Relaxed structures: Mg2Zn3O5

In Mg2Zn3O5, every Zn atom was replaced by Cu, Cd or Sn. Each began in the structure of Mg2Zn3O5, and the atoms and the lattice relaxed within its symmetry.

Mg2Cd3O5 (I-4m2), relaxed in PBEsol (VASP):
{"group": "I-4m2", "cell": {"a": 3.445, "c": 24.26}, "sites": [["Cd", "2a", 0, 0, 0], ["Cd", "4e", 0, 0, 0.3886], ["Mg", "4e", 0, 0, 0.2083], ["O", "2c", 0, 0.5, 0.25], ["O", "4f", 0, 0.5, 0.0557], ["O", "4f", 0, 0.5, 0.6674]]}

Mg2Sn3O5 (I-4m2), held on the lattice of Mg2Zn3O5, relaxed in PBEsol (VASP):
{"group": "I-4m2", "cell": {"a": 3.237, "c": 22.647}, "sites": [["Mg", "4e", 0, 0, 0.2146], ["O", "2c", 0, 0.5, 0.25], ["O", "4f", 0, 0.5, 0.0512], ["O", "4f", 0, 0.5, 0.6787], ["Sn", "2a", 0, 0, 0], ["Sn", "4e", 0, 0, 0.3802]]}
